Relaxed structures: CsCuCl3

Hydrostatic pressure was applied to CsCuCl3. The atoms and the lattice relaxed at each pressure.

CsCuCl3 (P63/mmc), spin-polarized, unstable to distortion according to a learned potential, relaxed in PBE (VASP):
{"group": "P6_3/mmc", "cell": {"a": 7.343, "c": 6.038}, "sites": [["Cl", "6h", 0.1525, 0.3049, 0.25], ["Cs", "2d", "1/3", "2/3", 0.75], ["Cu", "2a", 0, 0, 0]]}

CsCuCl3 (P63/mmc), at 1 GPa, spin-polarized, relaxed in PBE (VASP):
{"group": "P6_3/mmc", "cell": {"a": 7.176, "c": 5.959}, "sites": [["Cl", "6h", 0.1562, 0.3123, 0.25], ["Cs", "2d", "1/3", "2/3", 0.75], ["Cu", "2a", 0, 0, 0]]}

CsCuCl3 (P63/mmc), at 2 GPa, spin-polarized, relaxed in PBE (VASP):
{"group": "P6_3/mmc", "cell": {"a": 7.057, "c": 5.894}, "sites": [["Cl", "6h", 0.1588, 0.3177, 0.25], ["Cs", "2d", "1/3", "2/3", 0.75], ["Cu", "2a", 0, 0, 0]]}

CsCuCl3 (P63/mmc), at 3 GPa, spin-polarized, relaxed in PBE (VASP):
{"group": "P6_3/mmc", "cell": {"a": 6.965, "c": 5.839}, "sites": [["Cl", "6h", 0.1609, 0.3219, 0.25], ["Cs", "2d", "1/3", "2/3", 0.75], ["Cu", "2a", 0, 0, 0]]}
